Relaxed structures: Y2O3

In Y2O3, every O atom was replaced by S or Se. Each began in the structure of Y2O3, and the atoms and the lattice relaxed within its symmetry.

Y2O3 (Ia-3), relaxed in r2SCAN (VASP):
{"group": "Ia-3", "cell": {"a": 10.611}, "sites": [["O", "48e", 0.1092, 0.1517, 0.6201], ["Y", "8b", 0.25, 0.25, 0.25], ["Y", "24d", 0, 0.25, 0.4675]]}

Y2S3 (Ia-3), relaxed in r2SCAN (VASP):
{"group": "Ia-3", "cell": {"a": 12.703}, "sites": [["S", "48e", 0.1069, 0.1602, 0.6167], ["Y", "8b", 0.25, 0.25, 0.25], ["Y", "24d", 0, 0.25, 0.4528]]}

Y2S3 (Ia-3), relaxed in PBEsol (VASP):
{"group": "Ia-3", "cell": {"a": 12.558}, "sites": [["S", "48e", 0.1062, 0.1609, 0.6168], ["Y", "8b", 0.25, 0.25, 0.25], ["Y", "24d", 0, 0.25, 0.4512]]}

Y2Se3 (Ia-3), relaxed in PBEsol (VASP):
{"group": "Ia-3", "cell": {"a": 13.092}, "sites": [["Se", "48e", 0.1046, 0.1635, 0.6164], ["Y", "8b", 0.25, 0.25, 0.25], ["Y", "24d", 0, 0.25, 0.4473]]}
